C4I2F6Te (C2/c)

This crystal was modelled from C4Cl2F6Te (C2/c) by replacing Cl by I.

Structure relaxed by r2SCAN+D3(BJ) in our DFT code. Relaxed separately: the hybrid HSE06+D3(BJ) (our DFT code) and rVV10 (our DFT code).

Computing times, on virtual CPUs of a shared AMD EPYC server
Method | k-points | One run
r2SCAN+D3(BJ) (our DFT code) | 3×3×2 | 51 s on 2 CPUs
r2SCAN+D3(BJ) (VASP) | 3×3×2 | not given
rVV10 (our DFT code) | 3×3×2 | 73 s on 1 CPU
r2SCAN+D4 (our DFT code) | 3×3×2 | 39 s on 1 CPU
HSE06+D3(BJ) (our DFT code) | 2×2×2 | 88 s on 2 CPUs
One run is the wall time to compute the 26-atom cell from scratch, at fixed geometry with those k-points, plus any analysis of its bands, orbitals and charges, which differs between methods. Semilocal runs correct the energies, forces and stresses of HSE06+D3(BJ) (our DFT code) for a coarse k-mesh, and a single run's time leaves them out.

Spin-orbit coupling is left out of the properties listed below, though the crystal holds I and Te. The formation energy's elemental references include diamond-cubic C and the I2 molecule. HSE06+D3(BJ) (our DFT code): In tests on layered crystals, this functional made a layer's own lattice about 1% too small, and put the layers about 3% too close. The HSE06+D3(BJ) k-mesh is coarse, which can put its gap about 0.05 eV off.

data_C4I2F6Te
_symmetry_space_group_name_H-M 'C2/c'
_symmetry_Int_Tables_number 15
_cell_length_a 9.358
_cell_length_b 13.1
_cell_length_c 9.258
_cell_angle_alpha 90
_cell_angle_beta 105.32
_cell_angle_gamma 90
loop_
_atom_site_label
_atom_site_fract_x
_atom_site_fract_y
_atom_site_fract_z
C1 0.2304 0.1948 0.3023
C2 0.3762 0.1973 0.3205
F1 0.1441 0.1219 0.2334
F2 0.0472 0.2225 0.6102
F3 0.1569 0.2661 0.3511
I1 0.2011 0.4179 0.0539
Te1 0 0.5801 0.25

Band gap (eV): r2SCAN+D3(BJ) gives 2.45, HSE06+D3(BJ) gives 3.06, rVV10 gives 1.84
Formation energy (eV/atom): r2SCAN+D3(BJ) gives −0.820, HSE06+D3(BJ) gives −0.780, rVV10 gives −0.791
Volume per atom (Å³): r2SCAN+D3(BJ) gives 21.05, HSE06+D3(BJ) gives 20.88, rVV10 gives 20.50
Harmonic-mean electron mass (m_e): r2SCAN+D3(BJ) gives 2.554, HSE06+D3(BJ) gives 2.434, rVV10 gives 2.220

In r2SCAN+D3(BJ) the gap is nearly direct; the valence edge is mainly I p; the conduction edge is mainly I p and Te p. TASK in the program GPAW has no result, as it didn't converge within the allowed steps. The hybrid M06-SX in the program VASP has no result, as it failed a test of convergence.

At 0 K, rVV10 finds almost no stiffness against one strain.